Relaxed structures: CaIn2SnO6

One point defect at a time was put into CaIn2SnO6: In vacancy (site 1 of 2); F interstitial. The perfect cell has 30 atoms. Its lattice was held, and the atoms relaxed.

CaIn2SnO6 (R3), relaxed in PBEsol (VASP):
{"group": "R3", "cell": {"a": 5.538, "c": 14.735}, "sites": [["Ca", "3a", 0, 0, 0.0001], ["In", "3a", 0, 0, 0.2793], ["In", "3a", 0, 0, 0.7841], ["O", "9b", 0.0215, 0.7288, 0.3911], ["O", "9b", 0.0265, 0.3471, 0.5513], ["Sn", "3a", 0, 0, 0.4877]]}

A neutral In vacancy (site 1 of 2) in CaIn2SnO6 (R3), 30-atom cell, spin-polarized, relaxed in r2SCAN (VASP) (doubtful: the cell, or its vacuum, may be too small for this result):
29
Lattice="-5.5432 0 0 -2.7716 -4.8005 0 0 0 14.7712" pbc="T T T"
O -1.939 -2.958 0.913
O -4.364 -1.643 0.913
O -2.013 -0.2 0.913
In -5.543 -3.2 1.702
Sn -2.772 -1.6 2.29
O -6.345 -4.751 3.261
O -3.799 -3.119 3.261
O -6.485 -1.731 3.261
In 0 0 4.074
Ca -5.543 -3.2 4.859
O -2.05 -3.401 5.82
O -4.692 -1.324 5.82
O -1.572 -0.075 5.82
In -2.772 -1.6 6.646
Sn 0 0 7.184
O -3.525 -3.131 8.173
O -1.07 -1.488 8.173
O -3.72 -0.182 8.173
In -5.543 -3.2 8.763
Ca -2.772 -1.6 10.004
O -4.799 -4.277 10.615
O -6.847 -3.307 10.615
O -4.983 -2.018 10.615
Sn -5.543 -3.2 12.367
O -6.444 -4.797 13.077
O -3.71 -3.182 13.077
O -6.476 -1.622 13.077
In -2.772 -1.6 14.063
Ca 0 0 14.461

A neutral In vacancy (site 1 of 2) in CaIn2SnO6 (R3), 30-atom cell, spin-polarized, relaxed in PBEsol (VASP) (doubtful: the cell, or its vacuum, may be too small for this result):
29
Lattice="-5.538 0 0 -2.769 -4.7961 0 0 0 14.7351" pbc="T T T"
O -1.94 -2.956 0.901
O -4.359 -1.638 0.901
O -2.008 -0.202 0.901
In -5.538 -3.197 1.701
Sn -2.769 -1.599 2.295
O -6.336 -4.732 3.245
O -3.81 -3.121 3.245
O -6.468 -1.739 3.245
In 0 0 4.074
Ca -5.538 -3.197 4.87
O -2.056 -3.398 5.78
O -4.684 -1.316 5.78
O -1.567 -0.082 5.78
In -2.769 -1.599 6.619
Sn 0 0 7.17
O -3.538 -3.12 8.137
O -1.067 -1.505 8.137
O -3.701 -0.172 8.137
In -5.538 -3.197 8.835
Ca -2.769 -1.599 9.91
O -4.792 -4.346 10.614
O -6.906 -3.269 10.614
O -4.916 -1.977 10.614
Sn -5.538 -3.197 12.25
O -6.443 -4.764 13.079
O -3.728 -3.198 13.079
O -6.442 -1.63 13.079
In -2.769 -1.599 14.024
Ca 0 0 14.453

A neutral F interstitial in CaIn2SnO6 (R3), 30-atom cell, spin-polarized, relaxed in r2SCAN (VASP):
31
Lattice="-5.5432 0 0 -2.7716 -4.8005 0 0 0 14.7712" pbc="T T T"
O -1.903 -2.898 0.768
O -4.33 -1.704 0.768
O -2.082 -0.199 0.768
In -5.543 -3.2 1.619
Sn -2.772 -1.6 2.182
O -6.362 -4.733 3.1
O -3.806 -3.143 3.1
O -6.461 -1.725 3.1
In 0 0 3.988
Ca -5.543 -3.2 4.795
O -2.277 -3.366 5.644
O -4.548 -1.146 5.644
O -1.49 -0.289 5.644
In -2.772 -1.6 6.75
F -5.543 -3.2 6.895
Sn 0 0 7.16
O -3.399 -3.161 8.217
O -1.106 -1.363 8.217
O -3.81 -0.276 8.217
In -5.543 -3.2 8.98
Ca -2.772 -1.6 9.895
O -4.664 -4.47 10.652
O -7.082 -3.327 10.652
O -4.883 -1.804 10.652
In 0 0 11.492
Sn -5.543 -3.2 12.065
O -6.568 -4.746 12.99
O -3.693 -3.315 12.99
O -6.369 -1.54 12.99
In -2.772 -1.6 13.892
Ca 0 0 14.672

A neutral F interstitial in CaIn2SnO6 (R3), 30-atom cell, spin-polarized, relaxed in PBEsol (VASP):
31
Lattice="-5.538 0 0 -2.769 -4.7961 0 0 0 14.7351" pbc="T T T"
O -1.906 -2.902 0.762
O -4.33 -1.694 0.762
O -2.072 -0.199 0.762
In -5.538 -3.197 1.612
Sn -2.769 -1.599 2.182
O -6.351 -4.719 3.098
O -3.813 -3.141 3.098
O -6.449 -1.732 3.098
In 0 0 3.977
Ca -5.538 -3.197 4.785
O -2.261 -3.363 5.624
O -4.551 -1.157 5.624
O -1.495 -0.277 5.624
In -2.769 -1.599 6.721
F -5.538 -3.197 6.874
Sn 0 0 7.135
O -3.396 -3.152 8.201
O -1.11 -1.365 8.201
O -3.801 -0.279 8.201
In -5.538 -3.197 8.96
Ca -2.769 -1.599 9.864
O -4.666 -4.475 10.624
O -7.08 -3.314 10.624
O -4.867 -1.803 10.624
In 0 0 11.464
Sn -5.538 -3.197 12.042
O -6.574 -4.741 12.967
O -3.684 -3.323 12.967
O -6.357 -1.529 12.967
In -2.769 -1.599 13.857
Ca 0 0 14.641
